Computed properties of Mg2Pd2Zn (Immm)

This crystal was modelled from Mg2Pd2Ga (Immm) by replacing Ga by Zn.

How was it computed?
r2SCAN: meta-GGA DFT, gave the structure
HSE06: hybrid DFT, relaxed for itself
PBEsol: plane-wave DFT, relaxed for itself
PET-OMat-S: machine-learned potential, relaxed for itself

Computing times, on virtual CPUs of a shared AMD EPYC server
Method | k-points | One run
r2SCAN | 11×11×11 | 60 s on 1 CPU
PBEsol | 11×11×11 | 38 s on 1 CPU
r2SCAN (second run) | 11×11×11 | 41 s on 1 CPU
HSE06 | 9×9×9 | 37 s on 8 CPUs
PET-OMat-S | n/a | under 1 s on 1 CPU
One run is the wall time to compute the 5-atom cell from scratch, at fixed geometry with those k-points, plus any analysis of its bands, orbitals and charges, which differs between methods.

HSE06 tends to make a metal's bands too wide and its moments too large, so a GGA is often nearer to measurement. The density of states is a broadened average over interpolated bands, and can be 20% or more from the value at the Fermi level itself.

Where are the atoms?
The crystal is orthorhombic (Immm). Its primitive cell in extended XYZ format, in Å:
5
Lattice="-2.0143 2.8116 3.7648 2.0143 -2.8116 3.7648 2.0143 2.8116 -3.7648" pbc="T T T"
Mg 0 0 2.283
Mg 0 0 5.246
Zn 2.014 0 0
Pd 0 1.478 0
Pd 0 4.145 0

What does the calculation predict?
Property | Method and value
Formation energy (eV/atom) | r2SCAN gives −0.555, HSE06 gives −0.673, PBEsol gives −0.537, PET-OMat-S gives −0.558
Volume per atom (Å³) | r2SCAN gives 17.06, HSE06 gives 17.27, PBEsol gives 16.89, PET-OMat-S gives 17.57
Bulk modulus (GPa) | HSE06 gives 86, PBEsol gives 93, PET-OMat-S gives 80
Density of states at E_F (states/eV per atom) | r2SCAN gives 0.29, HSE06 gives 0.26, PBEsol gives 0.30
Shear modulus (GPa) | HSE06 gives 30, PBEsol gives 34, PET-OMat-S gives 28
Debye temperature from elasticity (K) | HSE06 gives 282, PBEsol gives 298, PET-OMat-S gives 274
Highest phonon at Γ (cm⁻¹) | r2SCAN gives 298, HSE06 gives 296, PBEsol gives 301, PET-OMat-S gives 286

It has no band gap in r2SCAN. It has none in HSE06 either.

What is known of its stability?
At 0 K, r2SCAN finds no imaginary vibration at the zone centre.